Relaxed structures: In4PSb3

One point defect at a time was put into In4PSb3: In vacancy (next to 1 P and 3 Sb); In vacancy (next to 4 Sb); Sb vacancy (site 2 of 2). The perfect cell has 32 atoms. Its lattice was held, and the atoms relaxed.

In4PSb3 (Pmm2), relaxed in r2SCAN (VASP):
{"group": "Pmm2", "cell": {"a": 4.518, "b": 9.068, "c": 6.379}, "sites": [["In", "1c", 0.5, 0, 0.5128], ["In", "1d", 0.5, 0.5, 0.4647], ["In", "2g", 0, 0.2689, 0.0133], ["P", "1b", 0, 0.5, 0.2502], ["Sb", "1a", 0, 0, 0.2477], ["Sb", "2h", 0.5, 0.2609, 0.749]]}

A neutral In vacancy (next to 1 P and 3 Sb) in In4PSb3 (Pmm2), 32-atom cell, relaxed in r2SCAN (VASP):
31
Lattice="-9.0361 0 -6.3785 9.0361 0 -6.3785 0 -9.068 -6.3785" pbc="T T T"
In -2.16 -9.064 -15.928
In 2.16 -9.064 -15.928
Sb -4.522 -9.045 -14.354
Sb 4.522 -9.045 -14.354
P 0 -4.658 -14.226
Sb 0 -8.835 -14.091
In 0 -2.487 -12.886
In -4.363 -6.635 -12.759
In 4.363 -6.635 -12.759
Sb -1.836 -6.72 -11.4
Sb 1.836 -6.72 -11.4
Sb -6.732 -6.71 -11.136
Sb 6.732 -6.71 -11.136
Sb -2.236 -2.371 -11.125
Sb 2.236 -2.371 -11.125
In -2.247 -8.96 -9.711
In 2.247 -8.96 -9.711
In -2.258 -4.671 -9.413
In 2.258 -4.671 -9.413
In -6.861 -4.528 -9.285
In 6.861 -4.528 -9.285
P -4.535 -4.573 -7.982
P 0 -4.551 -7.998
P 4.535 -4.573 -7.982
In 0 -2.378 -6.553
In -4.53 -2.44 -6.469
In 4.53 -2.44 -6.469
In 0 -6.625 -6.441
Sb -2.241 -2.349 -4.779
Sb 2.241 -2.349 -4.779
Sb 0 -0.002 -1.588

A neutral In vacancy (next to 1 P and 3 Sb) in In4PSb3 (Pmm2), 32-atom cell, relaxed in PBEsol (VASP):
31
Lattice="-8.9903 0 -6.3374 8.9903 0 -6.3374 0 -9.0221 -6.3374" pbc="T T T"
In -2.132 -9.012 -15.801
In 2.132 -9.012 -15.801
Sb -4.507 -8.996 -14.265
Sb 4.507 -8.996 -14.265
P 0 -4.698 -14.08
Sb 0 -8.732 -13.933
In 0 -2.484 -12.804
In -4.331 -6.604 -12.669
In 4.331 -6.604 -12.669
Sb -1.762 -6.682 -11.392
Sb 1.762 -6.682 -11.392
Sb -6.697 -6.677 -11.06
Sb 6.697 -6.677 -11.06
Sb -2.223 -2.352 -11.048
Sb 2.223 -2.352 -11.048
In -2.234 -8.888 -9.673
In 2.234 -8.888 -9.673
In -2.242 -4.663 -9.372
In 2.242 -4.663 -9.372
In -6.833 -4.512 -9.204
In 6.833 -4.512 -9.204
P 0 -4.523 -7.959
P -4.504 -4.558 -7.937
P 4.504 -4.558 -7.937
In 0 -2.357 -6.509
In 0 -6.592 -6.406
In -4.504 -2.43 -6.426
In 4.504 -2.43 -6.426
Sb -2.225 -2.341 -4.737
Sb 2.225 -2.341 -4.737
Sb 0 -0.009 -1.589

A neutral In vacancy (next to 4 Sb) in In4PSb3 (Pmm2), 32-atom cell, relaxed in r2SCAN (VASP):
{"group": "Fmm2", "cell": {"a": 18.072, "b": 18.136, "c": 12.757}, "sites": [["In", "4a", 0, 0, 0.6198], ["In", "8b", 0.25, 0.25, 0.1423], ["In", "8c", 0, 0.243, 0.1375], ["In", "8d", 0.2434, 0, 0.1257], ["In", "16e", 0.1184, 0.1347, 0.8753], ["In", "16e", 0.1242, 0.1284, 0.3618], ["P", "16e", 0.1238, 0.2497, 0.2512], ["Sb", "8c", 0, 0.1085, 0.0197], ["Sb", "8c", 0, 0.1319, 0.4988], ["Sb", "8d", 0.1041, 0, 0.2301], ["Sb", "8d", 0.1266, 0, 0.7535], ["Sb", "16e", 0.25, 0.1283, 0.9982]]}

A neutral In vacancy (next to 4 Sb) in In4PSb3 (Pmm2), 32-atom cell, relaxed in PBEsol (VASP):
{"group": "Fmm2", "cell": {"a": 17.981, "b": 18.044, "c": 12.675}, "sites": [["In", "4a", 0, 0, 0.6202], ["In", "8b", 0.25, 0.25, 0.1426], ["In", "8c", 0, 0.2421, 0.1372], ["In", "8d", 0.2426, 0, 0.126], ["In", "16e", 0.1175, 0.1344, 0.8766], ["In", "16e", 0.1238, 0.1277, 0.3604], ["P", "16e", 0.1235, 0.2499, 0.2514], ["Sb", "8c", 0, 0.1045, 0.0239], ["Sb", "8c", 0, 0.1321, 0.4987], ["Sb", "8d", 0.1005, 0, 0.2256], ["Sb", "8d", 0.127, 0, 0.7541], ["Sb", "16e", 0.2498, 0.1281, 0.4977]]}

A neutral Sb vacancy (site 2 of 2) in In4PSb3 (Pmm2), 32-atom cell, spin-polarized, relaxed in r2SCAN (VASP):
{"group": "Fmm2", "cell": {"a": 18.072, "b": 18.136, "c": 12.757}, "sites": [["In", "8c", 0, 0.1344, 0.9941], ["In", "8c", 0, 0.1578, 0.5107], ["In", "8d", 0.0877, 0, 0.2647], ["In", "8d", 0.1282, 0, 0.7467], ["In", "16e", 0.1278, 0.2462, 0.2622], ["In", "16e", 0.2469, 0.1301, 0.9883], ["P", "8b", 0.25, 0.25, 0.3751], ["P", "8c", 0, 0.2471, 0.8665], ["Sb", "4a", 0, 0, 0.8751], ["Sb", "8d", 0.2367, 0, 0.364], ["Sb", "16e", 0.1239, 0.1229, 0.1272], ["Sb", "16e", 0.1288, 0.1297, 0.6236]]}

A neutral Sb vacancy (site 2 of 2) in In4PSb3 (Pmm2), 32-atom cell, spin-polarized, relaxed in PBEsol (VASP):
{"group": "Fmm2", "cell": {"a": 17.981, "b": 18.044, "c": 12.675}, "sites": [["In", "8c", 0, 0.1354, 0.9951], ["In", "8c", 0, 0.1568, 0.5085], ["In", "8d", 0.0865, 0, 0.2674], ["In", "8d", 0.1274, 0, 0.7463], ["In", "16e", 0.128, 0.246, 0.2619], ["In", "16e", 0.2468, 0.1296, 0.988], ["P", "8b", 0.25, 0.25, 0.3756], ["P", "8c", 0, 0.2467, 0.8652], ["Sb", "4a", 0, 0, 0.877], ["Sb", "8d", 0.2364, 0, 0.3624], ["Sb", "16e", 0.124, 0.1218, 0.1283], ["Sb", "16e", 0.1289, 0.1298, 0.6232]]}
